Relaxed structures: MoAlB

One point defect at a time was put into MoAlB: B vacancy; Al vacancy; Mo vacancy. The perfect cell has 30 atoms. Its lattice was held, and the atoms relaxed.

A neutral B vacancy in MoAlB (Cmcm), 30-atom cell, relaxed in r2SCAN (VASP) (doubtful: the result may have an error that comes from the set-up or the analysis):
29
Lattice="-3.2064 0 -6.198 6.4128 0 -3.099 1.6032 -6.9836 3.099" pbc="T T T"
Mo -0.001 -1.235 -6.968
Mo 3.206 -1.231 -6.973
Mo 4.832 -5.761 -5.405
Al 1.629 -2.78 -5.415
Al 4.796 -2.759 -5.423
B -1.604 -0.473 -5.419
B 1.604 -0.473 -5.427
B 4.807 -0.427 -5.361
B -0.038 -6.501 -3.873
B 3.206 -6.505 -3.901
Al -0.015 -4.212 -3.879
Al 3.223 -4.219 -3.869
Mo 0.001 -1.235 -3.879
Mo 3.219 -1.222 -3.869
B 4.812 -0.427 -2.386
Mo 1.603 -5.753 -2.324
Mo 4.787 -5.761 -2.343
Al 1.603 -2.773 -2.324
Al 4.823 -2.759 -2.324
B 1.603 -0.473 -2.324
B 3.244 -6.501 -0.775
Al 6.413 -4.303 -0.775
Al -0.016 -4.219 -0.78
Al 3.221 -4.212 -0.769
Mo -0.012 -1.222 -0.779
B 0 -6.505 -0.748
Mo 1.622 -5.757 0.745
Mo 4.791 -5.757 0.804
Al 1.577 -2.78 0.766

A neutral B vacancy in MoAlB (Cmcm), 30-atom cell, relaxed in PBEsol (GPAW) (doubtful: the result may have an error that comes from the set-up or the analysis):
29
Lattice="-3.1895 0 -6.1832 6.3789 0 -3.0916 1.5947 -6.9877 3.0916" pbc="T T T"
Mo -0.001 -1.228 -6.952
Mo 3.189 -1.22 -6.956
Mo 4.806 -5.771 -5.392
Al 1.623 -2.774 -5.406
Al 4.768 -2.754 -5.413
B -1.595 -0.469 -5.406
B 1.595 -0.469 -5.415
B 4.782 -0.42 -5.344
B -0.036 -6.51 -3.864
B 3.189 -6.513 -3.892
Al -0.014 -4.222 -3.87
Al 3.205 -4.228 -3.86
Mo 0.001 -1.228 -3.869
Mo 3.203 -1.215 -3.86
B 4.787 -0.42 -2.385
Mo 1.595 -5.764 -2.319
Mo 4.763 -5.771 -2.337
Al 1.595 -2.766 -2.319
Al 4.8 -2.754 -2.316
B 1.595 -0.47 -2.319
B 3.225 -6.51 -0.774
Al 6.379 -4.332 -0.773
Al -0.015 -4.228 -0.778
Al 3.203 -4.222 -0.768
Mo -0.014 -1.215 -0.777
B 0 -6.513 -0.746
Mo 1.614 -5.768 0.744
Mo 4.765 -5.768 0.801
Al 1.567 -2.774 0.768
